Relaxed structures: YSc2N3

In YSc2N3, one N atom in 18 (next to 4 Sc and 1 Y) was replaced by C or S. All runs used one cell of 36 atoms, in which the atoms and the lattice relaxed.

YSc2N3 (Cmcm), relaxed in r2SCAN:
{"group": "Cmcm", "cell": {"a": 11.451, "b": 6.577, "c": 4.665}, "sites": [["N", "4c", 0, 0.3145, 0.25], ["N", "8g", 0.1752, 0.1589, 0.75], ["Sc", "8g", 0.1707, 0.1629, 0.25], ["Y", "4c", 0, 0.3247, 0.75]]}

YSc2N3 (Cmcm), relaxed in PBEsol:
{"group": "Cmcm", "cell": {"a": 11.379, "b": 6.538, "c": 4.628}, "sites": [["N", "4c", 0, 0.3147, 0.25], ["N", "8g", 0.175, 0.159, 0.75], ["Sc", "8g", 0.1706, 0.163, 0.25], ["Y", "4c", 0, 0.3249, 0.75]]}

YSc2N3 (Cmcm), relaxed in r2SCAN+SOC:
{"group": "Cmcm", "cell": {"a": 11.451, "b": 6.577, "c": 4.665}, "sites": [["N", "4c", 0, 0.3145, 0.25], ["N", "8g", 0.1752, 0.1589, 0.75], ["Sc", "8g", 0.1707, 0.1629, 0.25], ["Y", "4c", 0, 0.3247, 0.75]]}

C substituting for N (next to 4 Sc and 1 Y) in YSc2N3 (Cmcm), 1 in 18, relaxed in r2SCAN:
36
Lattice="-0.0235 -6.6189 -4.6603 -5.724 3.2892 -4.6604 5.7474 3.3298 -4.6603" pbc="T T T"
Sc -1.965 -1.084 -11.966
Sc 1.945 -1.114 -11.97
Y -0.037 2.175 -11.972
N -2.007 -1.047 -9.657
Sc -3.783 -2.246 -9.645
Y -0.006 -2.153 -9.64
Sc 3.768 -2.228 -9.641
N 2.002 -1.059 -9.63
Sc -1.953 1.073 -9.64
Sc 1.969 1.081 -9.64
N -0.006 2.089 -9.636
Y 0.018 4.468 -9.641
Y -0.034 -4.459 -7.308
C -3.728 -2.274 -7.313
N 3.705 -2.254 -7.311
N 0.023 -2.074 -7.31
Sc -1.93 -1.055 -7.309
Sc 1.953 -1.072 -7.315
N -1.993 1.066 -7.311
N 2.021 1.055 -7.31
Sc -3.771 2.22 -7.306
Y 0.007 2.151 -7.312
Sc 3.788 2.246 -7.315
N 0.003 4.507 -7.31
N -0.034 -4.53 -4.988
Y 0.004 -2.148 -4.981
N -2.002 -1.049 -4.97
N 2.007 -1.037 -4.975
Sc -1.95 1.07 -4.98
Sc 1.966 1.083 -4.976
N 0.009 2.08 -4.977
N -3.721 2.233 -4.997
N 3.728 2.267 -4.975
N -0.011 -2.061 -2.651
N 2.009 1.061 -2.65
N -1.996 1.023 -2.649

C substituting for N (next to 4 Sc and 1 Y) in YSc2N3 (Cmcm), 1 in 18, relaxed in PBEsol:
36
Lattice="-0.0249 -6.5796 -4.6227 -5.6852 3.2681 -4.6227 5.71 3.3114 -4.6226" pbc="T T T"
Sc -1.951 -1.078 -11.87
Sc 1.931 -1.106 -11.873
Y -0.037 2.164 -11.875
Sc -3.759 -2.234 -9.566
Sc 3.744 -2.213 -9.563
Y -0.007 -2.142 -9.562
N 1.986 -1.053 -9.553
N -1.992 -1.043 -9.578
Sc -1.938 1.065 -9.562
Sc 1.957 1.075 -9.563
N -0.005 2.077 -9.559
Y 0.02 4.44 -9.563
C -3.707 -2.26 -7.254
N 3.682 -2.238 -7.252
N 0.021 -2.062 -7.251
Sc -1.918 -1.05 -7.251
Sc 1.939 -1.064 -7.256
N -1.976 1.059 -7.252
Y 0.008 2.139 -7.253
Sc 3.763 2.233 -7.256
N 0.005 4.479 -7.251
Y -0.036 -4.431 -7.249
N 2.007 1.05 -7.248
Sc -3.746 2.206 -7.247
N -3.698 2.218 -4.956
N -0.034 -4.502 -4.947
Y 0.003 -2.137 -4.941
N -1.987 -1.044 -4.93
N 1.99 -1.032 -4.935
Sc -1.936 1.063 -4.94
Sc 1.953 1.077 -4.936
N 0.009 2.069 -4.937
N 3.706 2.254 -4.935
N -0.011 -2.051 -2.629
N -1.981 1.018 -2.628
N 1.994 1.056 -2.631

C substituting for N (next to 4 Sc and 1 Y) in YSc2N3 (Cmcm), 1 in 18, relaxed in r2SCAN+SOC:
36
Lattice="-0.0238 -6.619 -4.6599 -5.724 3.289 -4.66 5.7476 3.3301 -4.6599" pbc="T T T"
Sc -1.965 -1.085 -11.966
Sc 1.944 -1.114 -11.969
Y -0.038 2.176 -11.971
N -2.007 -1.048 -9.656
Sc -3.783 -2.246 -9.644
Y -0.006 -2.153 -9.639
Sc 3.768 -2.228 -9.641
N 2.002 -1.059 -9.63
Sc -1.953 1.073 -9.639
Sc 1.969 1.081 -9.639
N -0.005 2.089 -9.636
Y 0.018 4.469 -9.64
Y -0.035 -4.459 -7.307
C -3.728 -2.274 -7.313
N 3.704 -2.254 -7.31
N 0.023 -2.074 -7.309
Sc -1.93 -1.055 -7.309
Sc 1.953 -1.072 -7.315
N -1.993 1.066 -7.31
N 2.022 1.055 -7.31
Sc -3.771 2.22 -7.305
Y 0.007 2.151 -7.311
Sc 3.788 2.246 -7.315
N 0.003 4.507 -7.31
N -0.034 -4.53 -4.987
Y 0.004 -2.148 -4.981
N -2.002 -1.049 -4.97
N 2.007 -1.037 -4.975
Sc -1.95 1.07 -4.979
Sc 1.966 1.083 -4.976
N 0.009 2.08 -4.977
N -3.721 2.233 -4.996
N 3.728 2.267 -4.975
N -0.011 -2.061 -2.65
N -1.996 1.022 -2.649
N 2.009 1.061 -2.65

S substituting for N (next to 4 Sc and 1 Y) in YSc2N3 (Cmcm), 1 in 18, relaxed in r2SCAN:
36
Lattice="-0.0592 -6.666 -4.7058 -5.7158 3.2832 -4.7078 5.7726 3.3843 -4.7059" pbc="T T T"
Sc 1.919 -1.325 -12.074
Sc -1.977 -1.097 -12.105
Y -0.198 2.29 -12.09
Sc -3.807 -2.278 -9.892
N -2.016 -1.058 -9.763
Y -0.024 -2.179 -9.732
Sc 3.764 -2.235 -9.73
N 1.986 -1.067 -9.732
Sc -1.95 1.07 -9.738
N 0.004 2.113 -9.737
Y 0.047 4.505 -9.74
Sc 1.976 1.1 -9.588
Y -0.075 -4.483 -7.39
S -3.731 -2.317 -7.389
N 3.679 -2.253 -7.386
N 0.021 -2.084 -7.379
Sc 1.935 -1.082 -7.372
Sc -1.763 -0.954 -7.366
N -1.97 1.087 -7.387
N 2.037 1.069 -7.384
Sc -3.77 2.216 -7.398
Y 0.005 2.186 -7.374
Sc 3.818 2.283 -7.373
N 0.031 4.513 -7.384
N -3.721 2.226 -5.057
N -0.066 -4.553 -5.037
Y 0.011 -2.165 -5.025
N -2.002 -1.059 -5.028
N 2 -1.033 -5.016
Sc -1.938 1.076 -5.027
Sc 1.974 1.103 -5.025
N 0.011 2.107 -5.021
N 3.745 2.304 -5.015
N -0.029 -2.078 -2.677
N -1.982 0.999 -2.673
N 2.013 1.082 -2.68

S substituting for N (next to 4 Sc and 1 Y) in YSc2N3 (Cmcm), 1 in 18, relaxed in PBEsol:
36
Lattice="-0.0672 -6.6264 -4.6665 -5.6725 3.2563 -4.6683 5.7377 3.3716 -4.6667" pbc="T T T"
Sc 1.902 -1.312 -11.974
Sc -1.967 -1.094 -12.004
Y -0.194 2.278 -11.988
Sc -3.784 -2.269 -9.805
Y -0.025 -2.169 -9.65
N -2.005 -1.055 -9.677
N 1.968 -1.058 -9.653
Sc -1.933 1.061 -9.657
N 0.008 2.1 -9.657
Y 0.055 4.476 -9.659
Sc 3.739 -2.217 -9.649
Sc 1.965 1.096 -9.512
Y -0.081 -4.455 -7.328
S -3.707 -2.309 -7.326
N 3.654 -2.236 -7.324
N 0.02 -2.076 -7.317
Sc 1.919 -1.072 -7.311
Sc -1.755 -0.951 -7.305
N -1.955 1.082 -7.325
N 2.025 1.066 -7.319
Sc -3.745 2.201 -7.337
Y 0.006 2.174 -7.313
Sc 3.793 2.275 -7.311
N 0.033 4.486 -7.322
N -0.07 -4.527 -4.993
Y 0.011 -2.155 -4.983
N -1.989 -1.056 -4.988
N 1.981 -1.025 -4.975
Sc -1.921 1.068 -4.985
Sc 1.962 1.099 -4.985
N 0.013 2.096 -4.98
N -3.696 2.209 -5.011
N 3.723 2.294 -4.974
N -0.029 -2.065 -2.655
N -1.96 0.993 -2.651
N 2 1.079 -2.66

S substituting for N (next to 4 Sc and 1 Y) in YSc2N3 (Cmcm), 1 in 18, relaxed in r2SCAN+SOC:
36
Lattice="-0.0587 -6.6658 -4.7058 -5.7162 3.2834 -4.7078 5.7725 3.3838 -4.7059" pbc="T T T"
Sc 1.919 -1.325 -12.074
Sc -1.977 -1.097 -12.105
Y -0.198 2.29 -12.09
Sc -3.807 -2.278 -9.892
N -2.016 -1.058 -9.763
Y -0.024 -2.179 -9.732
Sc 3.764 -2.235 -9.73
N 1.986 -1.067 -9.732
Sc -1.95 1.07 -9.738
N 0.004 2.113 -9.737
Y 0.047 4.504 -9.741
Sc 1.976 1.1 -9.588
Y -0.075 -4.483 -7.391
S -3.731 -2.317 -7.389
N 3.679 -2.254 -7.386
N 0.021 -2.084 -7.379
Sc 1.935 -1.082 -7.372
Sc -1.763 -0.953 -7.366
N -1.97 1.087 -7.387
N 2.037 1.069 -7.384
Sc -3.771 2.216 -7.398
Y 0.005 2.185 -7.374
Sc 3.818 2.283 -7.373
N 0.031 4.513 -7.384
N -3.721 2.226 -5.056
N -0.066 -4.553 -5.037
Y 0.011 -2.165 -5.025
N -2.001 -1.058 -5.028
N 2 -1.033 -5.016
Sc -1.938 1.076 -5.027
Sc 1.974 1.102 -5.025
N 0.011 2.107 -5.021
N 3.745 2.303 -5.015
N -0.029 -2.078 -2.677
N -1.982 0.999 -2.673
N 2.013 1.082 -2.68
